Relaxed structures: BiSe

One point defect at a time was put into BiSe: Se vacancy (site 1 of 3); Bi vacancy (site 3 of 3). The perfect cell has 36 atoms. Its lattice was held, and the atoms relaxed.

BiSe (P-3m1), relaxed in revPBE+D3(BJ) (CP2K):
{"group": "P-3m1", "cell": {"a": 4.206, "c": 22.285}, "sites": [["Bi", "2c", 0, 0, 0.1195], ["Bi", "2d", "1/3", "2/3", 0.2853], ["Bi", "2d", "1/3", "2/3", 0.5403], ["Se", "2c", 0, 0, 0.3556], ["Se", "2d", "1/3", "2/3", 0.051], ["Se", "2d", "1/3", "2/3", 0.7965]]}

A neutral Se vacancy (site 1 of 3) in BiSe (P-3m1), 36-atom cell, relaxed in r2SCAN+D3(BJ) (VASP):
{"group": "P31m", "cell": {"a": 7.299, "c": 23.378}, "sites": [["Bi", "1a", 0, 0, 0.1275], ["Bi", "1a", 0, 0, 0.877], ["Bi", "2b", "1/3", "2/3", 0.1246], ["Bi", "2b", "1/3", "2/3", 0.8769], ["Bi", "3c", 0, 0.3291, 0.4575], ["Bi", "3c", 0, 0.3332, 0.715], ["Bi", "3c", 0, 0.6633, 0.533], ["Bi", "3c", 0, 0.6945, 0.2883], ["Se", "1a", 0, 0, 0.649], ["Se", "2b", "1/3", "2/3", 0.3472], ["Se", "2b", "1/3", "2/3", 0.6493], ["Se", "3c", 0, 0.3316, 0.2071], ["Se", "3c", 0, 0.3329, 0.9415], ["Se", "3c", 0, 0.6631, 0.061], ["Se", "3c", 0, 0.6666, 0.7952]]}

A neutral Se vacancy (site 1 of 3) in BiSe (P-3m1), 36-atom cell, relaxed in revPBE+D3(BJ) (CP2K):
{"group": "P31m", "cell": {"a": 7.285, "c": 22.285}, "sites": [["Bi", "1a", 0, 0, 0.1194], ["Bi", "1a", 0, 0, 0.8744], ["Bi", "2b", "1/3", "2/3", 0.1197], ["Bi", "2b", "1/3", "2/3", 0.8777], ["Bi", "3c", 0, 0.3016, 0.7088], ["Bi", "3c", 0, 0.34, 0.4649], ["Bi", "3c", 0, 0.6674, 0.287], ["Bi", "3c", 0, 0.6751, 0.5464], ["Se", "1a", 0, 0, 0.3578], ["Se", "2b", "1/3", "2/3", 0.3576], ["Se", "2b", "1/3", "2/3", 0.6461], ["Se", "3c", 0, 0.3323, 0.9457], ["Se", "3c", 0, 0.3324, 0.2044], ["Se", "3c", 0, 0.6597, 0.7924], ["Se", "3c", 0, 0.6668, 0.0507]]}

A neutral Bi vacancy (site 3 of 3) in BiSe (P-3m1), 36-atom cell, relaxed in r2SCAN+D3(BJ) (VASP):
{"group": "P31m", "cell": {"a": 7.299, "c": 23.378}, "sites": [["Bi", "1a", 0, 0, 0.88], ["Bi", "2b", "1/3", "2/3", 0.1141], ["Bi", "2b", "1/3", "2/3", 0.8809], ["Bi", "3c", 0, 0.3294, 0.4537], ["Bi", "3c", 0, 0.3335, 0.7166], ["Bi", "3c", 0, 0.6628, 0.2832], ["Bi", "3c", 0, 0.6671, 0.5322], ["Se", "1a", 0, 0, 0.3583], ["Se", "1a", 0, 0, 0.6492], ["Se", "2b", "1/3", "2/3", 0.3568], ["Se", "2b", "1/3", "2/3", 0.6496], ["Se", "3c", 0, 0.3306, 0.9448], ["Se", "3c", 0, 0.3358, 0.2135], ["Se", "3c", 0, 0.6509, 0.0571], ["Se", "3c", 0, 0.6641, 0.7952]]}

A neutral Bi vacancy (site 3 of 3) in BiSe (P-3m1), 36-atom cell, relaxed in revPBE+D3(BJ) (CP2K):
{"group": "P31m", "cell": {"a": 7.285, "c": 22.285}, "sites": [["Bi", "1a", 0, 0, 0.1139], ["Bi", "2b", "1/3", "2/3", 0.1149], ["Bi", "2b", "1/3", "2/3", 0.8887], ["Bi", "3c", 0, 0.3345, 0.4617], ["Bi", "3c", 0, 0.3388, 0.7202], ["Bi", "3c", 0, 0.6667, 0.283], ["Bi", "3c", 0, 0.6717, 0.5459], ["Se", "1a", 0, 0, 0.3558], ["Se", "1a", 0, 0, 0.6437], ["Se", "2b", "1/3", "2/3", 0.3549], ["Se", "2b", "1/3", "2/3", 0.6434], ["Se", "3c", 0, 0.3262, 0.9466], ["Se", "3c", 0, 0.3342, 0.2028], ["Se", "3c", 0, 0.6655, 0.0463], ["Se", "3c", 0, 0.6676, 0.7945]]}
